Relaxed structures: Fe

In pure Fe, every Fe atom was replaced by Pd, Pt or Au. Each began in the structure of Fe, and the atoms and the lattice relaxed within its symmetry.

Fe (I4/mmm), spin-polarized, relaxed in r2SCAN (GPAW):
{"group": "I4/mmm", "cell": {"a": 2.428, "c": 3.929}, "sites": [["Fe", "2a", 0, 0, 0]]}

Au (I4/mmm), relaxed in PBE (VASP):
{"group": "I4/mmm", "cell": {"a": 2.963, "c": 4.09}, "sites": [["Au", "2a", 0, 0, 0]]}

Au (I4/mmm), relaxed in LDA (Quantum ESPRESSO):
{"group": "I4/mmm", "cell": {"a": 2.879, "c": 3.993}, "sites": [["Au", "2a", 0, 0, 0]]}
